Relaxed structures: Ag2CuSnTe4

The Cu and Ag atoms of Ag2CuSnTe4 were arranged in different patterns on the sites that they share. All patterns used one cell of 16 atoms with 6 of these sites, and the atoms and the lattice relaxed.

Ag2CuSnTe4 (Fmm2), relaxed in r2SCAN (VASP):
{"group": "Fmm2", "cell": {"a": 8.703, "b": 8.712, "c": 13.016}, "sites": [["Ag", "8b", 0.25, 0.25, 0.2499], ["Cu", "4a", 0, 0, 0.9996], ["Sn", "4a", 0, 0, 0.5002], ["Te", "8c", 0, 0.2333, 0.8791], ["Te", "8d", 0.2327, 0, 0.121]]}

Ag2CuSnTe4 (Fmm2), relaxed in PBEsol (VASP):
{"group": "Fmm2", "cell": {"a": 8.647, "b": 8.652, "c": 12.787}, "sites": [["Ag", "8b", 0.25, 0.25, 0.25], ["Cu", "4a", 0, 0, 0.9999], ["Sn", "4a", 0, 0, 0.5001], ["Te", "8c", 0, 0.231, 0.8773], ["Te", "8d", 0.2309, 0, 0.1227]]}

Ag2CuSnTe4 (C2), relaxed in r2SCAN (VASP):
{"group": "C2", "cell": {"a": 8.917, "b": 12.404, "c": 6.31, "beta": 134.93}, "sites": [["Ag", "2a", 0, 0, 0], ["Ag", "2b", 0, 0.7499, 0.5], ["Cu", "2b", 0, 0.2498, 0.5], ["Sn", "2a", 0, 0.4999, 0], ["Te", "4c", 0.2336, 0.1338, 0.9727], ["Te", "4c", 0.2391, 0.3664, 0.5058]]}

Ag2CuSnTe4 (C2), relaxed in PBEsol (VASP):
{"group": "C2", "cell": {"a": 8.807, "b": 12.314, "c": 6.233, "beta": 134.93}, "sites": [["Ag", "2a", 0, 0, 0], ["Ag", "2b", 0, 0.7498, 0.5], ["Cu", "2b", 0, 0.2498, 0.5], ["Sn", "2a", 0, 0.4998, 0], ["Te", "4c", 0.2314, 0.1348, 0.9744], ["Te", "4c", 0.2431, 0.3654, 0.512]]}

Ag2CuSnTe4 (Ama2), relaxed in PBEsol (VASP):
{"group": "Ama2", "cell": {"a": 8.77, "b": 8.829, "c": 12.356}, "sites": [["Ag", "4a", 0, 0, 0.0047], ["Ag", "4b", 0.25, 0.2612, 0.7498], ["Cu", "4a", 0, 0, 0.4972], ["Sn", "4b", 0.25, 0.2526, 0.2501], ["Te", "4b", 0.25, 0.0116, 0.8781], ["Te", "4b", 0.25, 0.4991, 0.8902], ["Te", "8c", 0.006, 0.2362, 0.6149]]}

Ag2CuSnTe4 (Aem2), relaxed in PBEsol (VASP):
{"group": "Aem2", "cell": {"a": 8.813, "b": 8.742, "c": 12.416}, "sites": [["Ag", "4b", 0.5, 0, 0.4976], ["Ag", "4c", 0.2371, 0.25, 0.7495], ["Cu", "4a", 0, 0, 0.0008], ["Sn", "4c", 0.2431, 0.25, 0.2497], ["Te", "4c", 0.0039, 0.25, 0.6057], ["Te", "4c", 0.492, 0.25, 0.6268], ["Te", "8d", 0.2365, 0.0061, 0.885]]}
